Triclinic CsBH2F2 from first principles

CsBH2F2 was modelled from CsBH4 (F-43m) by replacing 50% of the H by F in an ordered pattern, then rearranging the H and F atoms into a pattern of space group P1.

How was it computed?
Structure relaxed by HSE06 in our DFT code. Relaxed separately: r2SCAN (our DFT code) and the machine-learned potential SevenNet-l3i5.

Computing times, on virtual CPUs of a shared AMD EPYC server
Method | k-points | One run
HSE06 (our DFT code) | 6×5×4 | 1.9 min on 2 CPUs
HSE06 (VASP) | 3×3×2 | not given
r2SCAN (our DFT code) | 6×5×4 | 1.6 min on 1 CPU
rSCAN (GPAW) | 6×5×4 | not given
TASK (VASP) | 6×5×4 | not given
DD-r2SCANH (our DFT code) | 3×3×2 | 87 s on 1 CPU
HSE06+BSE (VASP) | 6×5×4 | not given
SevenNet-l3i5 | n/a | under 1 s on 1 CPU
One run is the wall time to compute the 12-atom cell from scratch, at fixed geometry with those k-points, plus any analysis of its bands, orbitals and charges, which differs between methods. One run of DD-r2SCANH (our DFT code) leaves out the run for its permittivity. Semilocal runs correct the energies, forces and stresses of HSE06 (VASP) for a coarse k-mesh, and a single run's time leaves them out. The time of a method with +BSE in its name includes its semilocal bands and screening, but not the run whose gap it borrows.

Where are the atoms?
The crystal is triclinic (P1). Its primitive cell in extended XYZ format, in Å:
12
Lattice="3.6557 -3.6585 -0.1421 3.9375 3.9404 0.1318 -0.028 0.2767 7.5799" pbc="T T T"
H 6.844 0.991 3.084
H 3.036 1.277 6.795
H 3.238 3.23 4.657
H 4.625 3.235 3.196
F 2.933 -0.543 0.746
F 0.843 0.858 4.606
F 4.551 1.069 0.803
F 4.571 -0.265 6.763
B 3.92 3.941 3.918
B 3.716 0.568 7.521
Cs 3.609 -3.27 7.412
Cs 3.757 0.137 3.771

What does the calculation predict?
Property | HSE06 | r2SCAN | SevenNet-l3i5
Band gap (eV) | 6.79 | 6.02 | n/a
Formation energy (eV/atom) | −1.746 | −1.799 | −1.720
Volume per atom (Å³) | 18.17 | 17.42 | 18.68
Bulk modulus (GPa) | n/a | n/a | 11

In HSE06 the gap is direct in this ordered cell. The hybrid DD-r2SCANH in our DFT code disagrees on the band gap, giving 9.78 eV. LDA in the program GPAW disagrees on the volume per atom, giving 15.31 Å³. TASK in the program GPAW has no result, as it didn't converge within the allowed steps. Excitons were added by the Bethe-Salpeter equation (HSE06+BSE, in VASP), on PBEsol bands moved rigidly to the gap of HSE06. A supercell's folded zone can make an indirect gap and its exciton count as direct. In tests, such excitons' binding energies lay up to 35% above those of published calculations. The ions are held still. In a polar crystal their screening weakens the real binding, at times severalfold if it is well under 1 eV. The equation's k-mesh and limited bands can put its refractive index 5% off, or 10% near the absorption edge. HSE06's gap is often 1 to 3 eV too narrow in a wide-gap crystal, and about 1 eV in a thin film, which puts the excitons too low by as much, and an index up to 15% too high. In HSE06+BSE, the lowest direct exciton's binding energy is 2.28 eV, the lowest bright exciton's energy is 5.36 eV and the mean refractive index at 589 nm is 1.51. The binding energy counts from the smallest direct gap, and that exciton is dark or weak.

What is known of its stability?
At 0 K, PBEsol in our DFT code finds no imaginary vibration at the zone centre. In HSE06 another ordering, of space group P-4m2, lies 51 meV/atom lower.